Computed properties of TiNb3Co4Si4 (Pm)

This crystal was built from VCoSi (R-3m; itself made from CoSi2 by substitution) by replacing V by Nb, then replacing 25% of the Nb by Ti in an ordered pattern.

r2SCAN: meta-GGA DFT (our DFT code), gave the structure
HSE06: hybrid DFT (our DFT code), relaxed for itself
PBEsol: plane-wave DFT (our DFT code), relaxed for itself

Computing times, on virtual CPUs of a shared AMD EPYC server
Method | k-points | One run
r2SCAN (our DFT code) | 9×5×5 | 2.2 min on 1 CPU
r2SCAN (VASP) | 9×5×5 | not given
PBEsol (our DFT code) | 9×5×5 | 98 s on 1 CPU
r2SCAN (our DFT code, second run) | 9×5×5 | 93 s on 1 CPU
HSE06 (our DFT code) | 9×5×5 | 1.8 min on 8 CPUs
One run is the wall time to compute the 12-atom cell from scratch, at fixed geometry with those k-points, plus any analysis of its bands, orbitals and charges, which differs between methods.

The properties listed below are for a state with no moment on Co. HSE06 tends to make a metal's bands too wide and its moments too large, so a GGA is often nearer to measurement. The density of states is a broadened average over interpolated bands, and can be 20% or more from the value at the Fermi level itself.

Property | Method and value
Formation energy (eV/atom) | r2SCAN gives −0.187, HSE06 gives −0.075, PBEsol gives −0.282
Volume per atom (Å³) | r2SCAN gives 14.88, HSE06 gives 14.68, PBEsol gives 14.68
Density of states within 0.4 eV of E_F (states/eV per atom) | r2SCAN gives 0.52, HSE06 gives 0.39, PBEsol gives 0.60

It has no band gap in r2SCAN. It has none in HSE06 either.

At 0 K, the machine-learned potential MACE-MPA-0 finds no imaginary vibration in a supercell of 48 atoms.

Monoclinic, Pm (No. 6), with a = 6.664 Å, b = 3.835 Å, c = 7.331 Å, β = 107.7°
Si 1b (0.874, 1/2, 0.119), 1a (0.368, 0, 0.111), 1b (0.129, 1/2, 0.894), 1a (0.631, 0, 0.885)
Ti 1a (0.119, 0, 0.350)
Nb 1b (0.615, 1/2, 0.352), 1a (0.888, 0, 0.645), 1b (0.376, 1/2, 0.645)
Co 1a (0.001, 0, 0.001), 1b (0.499, 1/2, 0.999), 1b (0.996, 1/2, 0.495), 1a (0.504, 0, 0.503)